Relaxed structures: NiAs2

In NiAs2, every Ni atom was replaced by Pd or Pt. Each began in the structure of NiAs2, and the atoms and the lattice relaxed within its symmetry.

PtAs2 (C2/c), held on the lattice of NiAs2, relaxed in LDA (VASP):
{"group": "C2/c", "cell": {"a": 6.537, "b": 5.882, "c": 5.892, "beta": 117.96}, "sites": [["As", "8f", 0.2052, 0.3847, 0.3399], ["Pt", "4c", 0.25, 0.25, 0]]}
